Relaxed structures: WMoS4

In WMoS4, every S atom was replaced by O, Se or Te. Each began in the structure of WMoS4, and the atoms and the lattice relaxed within its symmetry.

WMoSe4 (P-3m1), held on the lattice of WMoS4, relaxed in rev-vdW-DF2 (VASP):
{"group": "P-3m1", "cell": {"a": 3.169, "c": 24.738}, "sites": [["Mo", "2d", "1/3", "2/3", 0.6246], ["Se", "2d", "1/3", "2/3", 0.3064], ["Se", "2d", "1/3", "2/3", 0.4444], ["Se", "2d", "1/3", "2/3", 0.8051], ["Se", "2d", "1/3", "2/3", 0.9442], ["W", "2d", "1/3", "2/3", 0.1254]]}
